Rb2ThPbSeS3 (Pm)

Rb2ThPbSeS3 was modelled from K2ThSnSe4 (P2/m) by replacing 75% of the Se by S in an ordered pattern, then replacing Sn by Pb, then replacing K by Rb.

r2SCAN: meta-GGA DFT, gave the structure
HSE06: hybrid DFT, relaxed for itself
PBEsol: plane-wave DFT, relaxed for itself
r2SCANh+SOC: hybrid DFT, relaxed for itself

Computing times, on virtual CPUs of a shared AMD EPYC server
Method | k-points | One run
r2SCAN | 4×6×3 | 90 s on 1 CPU
PBEsol | 4×6×3 | 48 s on 1 CPU
r2SCAN+SOC | 4×6×3 | 2.1 min on 2 CPUs
HSE06 | 2×4×2 | 2 min on 1 CPU
r2SCANh+SOC | 2×4×2 | 2.9 min on 8 CPUs
One run is the wall time to compute the 8-atom cell from scratch, at fixed geometry with those k-points, plus any analysis of its bands, orbitals and charges, which differs between methods. Semilocal runs correct the energies, forces and stresses of HSE06 and r2SCANh+SOC for a coarse k-mesh, and a single run's time leaves them out.

The formation energy's elemental references include the S8 molecule. r2SCANh is a global hybrid on r2SCAN. The HSE06 k-mesh is coarse, which can put its gap about 0.05 eV off.

Monoclinic, Pm (No. 6), with a = 7.502 Å, b = 4.326 Å, c = 8.087 Å, β = 107.8°
Rb 1a (0.008, 0, 0.002), 1b (0.494, 1/2, 0.990)
S 1a (0.212, 0, 0.698), 1b (0.246, 1/2, 0.308), 1b (0.762, 1/2, 0.702)
Se 1a (0.772, 0, 0.292)
Pb 1a (0.501, 0, 0.503)
Th 1b (0.004, 1/2, 0.506)

Th has 4 S at 2.76 to 2.83 and 2 Se at 2.98 Å; Pb has 5 S at 3.00 to 3.04 and 1 Se at 3.03 Å.

At 0 K, r2SCAN finds no imaginary vibration at the zone centre, though the machine-learned potential SevenNet-0 finds a vibration that is very soft or unstable.

Property | r2SCAN | HSE06 | PBEsol | r2SCANh+SOC
Band gap (eV) | 2.22 | 2.56 | 1.77 | 2.65
Formation energy (eV/atom) | −1.629 | −1.515 | −1.389 | n/a
Volume per atom (Å³) | 31.23 | 31.19 | 30.12 | 31.09
Mean static permittivity | 18.5 | n/a | 17.1 | n/a
Bulk modulus (GPa) | n/a | 36 | 38 | n/a
Harmonic-mean electron mass (m_e) | 0.827 | 0.718 | 0.766 | n/a

In r2SCAN the gap is indirect; the conduction edge is mainly Th d.